Relaxed structures: ZrVSn

In ZrVSn, every Sn atom was replaced by Ga, Ge or Sb. Each began in the structure of ZrVSn, and the atoms and the lattice relaxed within its symmetry.

ZrVSn (I4/mmm), relaxed in optB86b-vdW (VASP):
{"group": "I4/mmm", "cell": {"a": 3.922, "c": 15.155}, "sites": [["Sn", "4e", 0, 0, 0.3714], ["V", "4c", 0, 0.5, 0], ["Zr", "4e", 0, 0, 0.1757]]}

ZrVSn (I4/mmm), relaxed in MS1 (VASP):
{"group": "I4/mmm", "cell": {"a": 3.921, "c": 15.158}, "sites": [["Sn", "4e", 0, 0, 0.3716], ["V", "4c", 0, 0.5, 0], ["Zr", "4e", 0, 0, 0.1755]]}

ZrVSn (I4/mmm), relaxed in r2SCAN+SOC (our DFT code):
{"group": "I4/mmm", "cell": {"a": 3.936, "c": 15.163}, "sites": [["Sn", "4e", 0, 0, 0.3718], ["V", "4c", 0, 0.5, 0], ["Zr", "4e", 0, 0, 0.1749]]}

ZrVSn (I4/mmm), relaxed in HSEsol+SOC (our DFT code):
{"group": "I4/mmm", "cell": {"a": 3.871, "c": 15.087}, "sites": [["Sn", "4e", 0, 0, 0.3727], ["V", "4c", 0, 0.5, 0], ["Zr", "4e", 0, 0, 0.1766]]}

ZrVSn (I4/mmm), relaxed in HSE06 (our DFT code):
{"group": "I4/mmm", "cell": {"a": 3.905, "c": 15.201}, "sites": [["Sn", "4e", 0, 0, 0.3725], ["V", "4c", 0, 0.5, 0], ["Zr", "4e", 0, 0, 0.1765]]}

ZrVGa (I4/mmm), relaxed in PBEsol (our DFT code):
{"group": "I4/mmm", "cell": {"a": 3.692, "c": 14.724}, "sites": [["Ga", "4e", 0, 0, 0.3739], ["V", "4c", 0, 0.5, 0], ["Zr", "4e", 0, 0, 0.1783]]}

ZrVGa (I4/mmm), relaxed in r2SCAN+SOC (our DFT code):
{"group": "I4/mmm", "cell": {"a": 3.726, "c": 14.835}, "sites": [["Ga", "4e", 0, 0, 0.3743], ["V", "4c", 0, 0.5, 0], ["Zr", "4e", 0, 0, 0.1775]]}

ZrVGa (I4/mmm), relaxed in HSE06 (our DFT code):
{"group": "I4/mmm", "cell": {"a": 3.706, "c": 14.907}, "sites": [["Ga", "4e", 0, 0, 0.3755], ["V", "4c", 0, 0.5, 0], ["Zr", "4e", 0, 0, 0.1783]]}

ZrVGe (I4/mmm), relaxed in r2SCAN+SOC (our DFT code):
{"group": "I4/mmm", "cell": {"a": 3.733, "c": 14.53}, "sites": [["Ge", "4e", 0, 0, 0.3735], ["V", "4c", 0, 0.5, 0], ["Zr", "4e", 0, 0, 0.1763]]}

ZrVGe (I4/mmm), relaxed in HSE06 (our DFT code):
{"group": "I4/mmm", "cell": {"a": 3.717, "c": 14.497}, "sites": [["Ge", "4e", 0, 0, 0.374], ["V", "4c", 0, 0.5, 0], ["Zr", "4e", 0, 0, 0.1764]]}

ZrVSb (I4/mmm), relaxed in optB86b-vdW (VASP):
{"group": "I4/mmm", "cell": {"a": 4.021, "c": 14.383}, "sites": [["Sb", "4e", 0, 0, 0.3692], ["V", "4c", 0, 0.5, 0], ["Zr", "4e", 0, 0, 0.164]]}

ZrVSb (I4/mmm), relaxed in MS1 (VASP):
{"group": "I4/mmm", "cell": {"a": 3.993, "c": 14.552}, "sites": [["Sb", "4e", 0, 0, 0.3701], ["V", "4c", 0, 0.5, 0], ["Zr", "4e", 0, 0, 0.1672]]}

ZrVSb (I4/mmm), relaxed in r2SCAN+SOC (our DFT code):
{"group": "I4/mmm", "cell": {"a": 4.027, "c": 14.432}, "sites": [["Sb", "4e", 0, 0, 0.3696], ["V", "4c", 0, 0.5, 0], ["Zr", "4e", 0, 0, 0.1642]]}

ZrVSb (I4/mmm), relaxed in HSEsol+SOC (our DFT code):
{"group": "I4/mmm", "cell": {"a": 3.952, "c": 14.378}, "sites": [["Sb", "4e", 0, 0, 0.3708], ["V", "4c", 0, 0.5, 0], ["Zr", "4e", 0, 0, 0.1673]]}

ZrVGa (I4/mmm), held on the lattice of ZrVSn, relaxed in r2SCAN (our DFT code):
{"group": "I4/mmm", "cell": {"a": 3.935, "c": 15.175}, "sites": [["Ga", "4e", 0, 0, 0.3744], ["V", "4c", 0, 0.5, 0], ["Zr", "4e", 0, 0, 0.1726]]}

ZrVGa (I4/mmm), held on the lattice of ZrVSn, relaxed in PBEsol (our DFT code):
{"group": "I4/mmm", "cell": {"a": 3.896, "c": 15.066}, "sites": [["Ga", "4e", 0, 0, 0.3739], ["V", "4c", 0, 0.5, 0], ["Zr", "4e", 0, 0, 0.1736]]}

ZrVGa (I4/mmm), held on the lattice of ZrVSn, relaxed in r2SCAN+SOC (our DFT code):
{"group": "I4/mmm", "cell": {"a": 3.934, "c": 15.171}, "sites": [["Ga", "4e", 0, 0, 0.3743], ["V", "4c", 0, 0.5, 0], ["Zr", "4e", 0, 0, 0.1727]]}

ZrVGa (I4/mmm), held on the lattice of ZrVSn, relaxed in HSE06 (our DFT code):
{"group": "I4/mmm", "cell": {"a": 3.909, "c": 15.177}, "sites": [["Ga", "4e", 0, 0, 0.3751], ["V", "4c", 0, 0.5, 0], ["Zr", "4e", 0, 0, 0.1726]]}
